Relaxed structures: InFe3O6

One point defect at a time was put into InFe3O6: Fe vacancy (site 1 of 3); Fe vacancy (site 2 of 3); Fe-on-In antisite. The perfect cell has 40 atoms. Its lattice was held, and the atoms relaxed.

InFe3O6 (R3), spin-polarized, relaxed in PBEsol:
{"group": "R3", "cell": {"a": 5.053, "c": 13.083}, "sites": [["Fe", "3a", 0, 0, 0.1498], ["Fe", "3a", 0, 0, 0.3629], ["Fe", "3a", 0, 0, 0.6537], ["In", "3a", 0, 0, 0.8705], ["O", "9b", 0.0072, 0.6329, 0.4085], ["O", "9b", 0.0167, 0.4024, 0.9126]]}

A neutral Fe vacancy (site 1 of 3) in InFe3O6 (R3), 40-atom cell, spin-polarized, relaxed in PBEsol:
{"group": "R3", "cell": {"a": 10.107, "c": 13.083}, "sites": [["Fe", "3a", 0, 0, 0.3496], ["Fe", "3a", 0, 0, 0.6597], ["Fe", "9b", 0.0021, 0.4948, 0.3436], ["Fe", "9b", 0.1659, 0.8254, 0.185], ["Fe", "9b", 0.1684, 0.8316, 0.971], ["In", "3a", 0, 0, 0.1273], ["In", "9b", 0.1777, 0.356, 0.4635], ["O", "9b", 0.0057, 0.8045, 0.0855], ["O", "9b", 0.0099, 0.6539, 0.2542], ["O", "9b", 0.0164, 0.3142, 0.0888], ["O", "9b", 0.0193, 0.1632, 0.2577], ["O", "9b", 0.0386, 0.8764, 0.7437], ["O", "9b", 0.1628, 0.4879, 0.2624], ["O", "9b", 0.164, 0.4786, 0.5936], ["O", "9b", 0.173, 0.1497, 0.422]]}

A neutral Fe vacancy (site 2 of 3) in InFe3O6 (R3), 40-atom cell, spin-polarized, relaxed in PBEsol:
{"group": "R3", "cell": {"a": 10.107, "c": 13.083}, "sites": [["Fe", "3a", 0, 0, 0.3462], ["Fe", "3a", 0, 0, 0.8397], ["Fe", "9b", 0.0031, 0.5031, 0.6363], ["Fe", "9b", 0.0098, 0.5023, 0.3455], ["Fe", "9b", 0.163, 0.3363, 0.1874], ["In", "3a", 0, 0, 0.1232], ["In", "9b", 0.0006, 0.502, 0.1289], ["O", "9b", 0.0026, 0.2, 0.5928], ["O", "9b", 0.009, 0.8049, 0.0867], ["O", "9b", 0.0116, 0.3103, 0.0846], ["O", "9b", 0.0119, 0.1588, 0.2554], ["O", "9b", 0.0229, 0.6671, 0.2609], ["O", "9b", 0.0336, 0.8659, 0.7624], ["O", "9b", 0.1708, 0.0218, 0.9238], ["O", "9b", 0.1748, 0.139, 0.4199]]}

A neutral Fe-on-In antisite in InFe3O6 (R3), 40-atom cell, spin-polarized, relaxed in PBEsol:
{"group": "R3", "cell": {"a": 10.107, "c": 13.083}, "sites": [["Fe", "3a", 0, 0, 0.1433], ["Fe", "3a", 0, 0, 0.3439], ["Fe", "3a", 0, 0, 0.6349], ["Fe", "3a", 0, 0, 0.8483], ["Fe", "9b", 0.0053, 0.5032, 0.6388], ["Fe", "9b", 0.0081, 0.5033, 0.8491], ["Fe", "9b", 0.1681, 0.83, 0.6807], ["In", "9b", 0.0019, 0.5009, 0.1291], ["O", "9b", 0.0035, 0.684, 0.5904], ["O", "9b", 0.0036, 0.188, 0.59], ["O", "9b", 0.004, 0.8201, 0.0903], ["O", "9b", 0.0065, 0.3054, 0.0873], ["O", "9b", 0.0149, 0.1628, 0.2604], ["O", "9b", 0.0261, 0.8665, 0.7523], ["O", "9b", 0.1707, 0.0213, 0.9217], ["O", "9b", 0.1799, 0.1425, 0.4197]]}
